TaWAs2 (P21/c)

This crystal was modelled from WP (Pnma) by replacing P by As, then making a 2 + 2 superlattice of W and Ta (010) planes.

Structure relaxed by r2SCAN in our DFT code. Relaxed separately: the hybrid HSE06 (our DFT code), PBEsol (our DFT code) and the machine-learned potential PET-OMat-S.

Computing times, on virtual CPUs of a shared AMD EPYC server
Method | k-points | One run
r2SCAN (our DFT code) | 5×5×5 | 2.4 min on 1 CPU
r2SCAN (VASP) | 5×5×5 | not given
PBEsol (our DFT code) | 5×5×5 | 98 s on 1 CPU
MS-PBEl (VASP) | 5×5×5 | not given
rSCAN (VASP) | 5×5×5 | not given
HSE06 (our DFT code) | 5×5×5 | 2 min on 8 CPUs
PET-OMat-S | n/a | under 1 s on 1 CPU
One run is the wall time to compute the 16-atom cell from scratch, at fixed geometry with those k-points, plus any analysis of its bands, orbitals and charges, which differs between methods.

HSE06 tends to make a metal's bands too wide and its moments too large, so a GGA is often nearer to measurement. The density of states is a broadened average over interpolated bands, and can be 20% or more from the value at the Fermi level itself.

Method | Formation energy (eV/atom) | Volume per atom (Å³) | Bulk modulus (GPa) | Density of states within 0.4 eV of E_F (states/eV per atom)
r2SCAN | −0.292 | 17.12 | n/a | 0.38
HSE06 | −0.341 | 16.91 | n/a | 0.30
PBEsol | −0.283 | 16.71 | n/a | 0.46
PET-OMat-S | −0.206 | 17.29 | 166 | n/a

It has no band gap in r2SCAN, and the states at the Fermi level are mainly W d and Ta d. It has none in HSE06 either.

At 0 K, PET-OMat-S finds no imaginary vibration in a supercell of 64 atoms.

The crystal is monoclinic (P21/c). Its primitive cell in POSCAR format:
TaWAs2
1.0
0 -6.1998 0.0101
-6.3166 0 0
0 0.0114 -6.996
As Ta W
8 4 4
Direct
0.3049 0.9192 0.8787
0.3115 0.933 0.3711
0.6951 0.0808 0.6213
0.6885 0.067 0.1289
0.1951 0.4192 0.6213
0.1885 0.433 0.1289
0.8049 0.5808 0.8787
0.8115 0.567 0.3711
0.4872 0.319 0.8821
0.5128 0.681 0.6179
0.0128 0.819 0.6179
0.9872 0.181 0.8821
0.4841 0.325 0.369
0.5159 0.675 0.131
0.0159 0.825 0.131
0.9841 0.175 0.369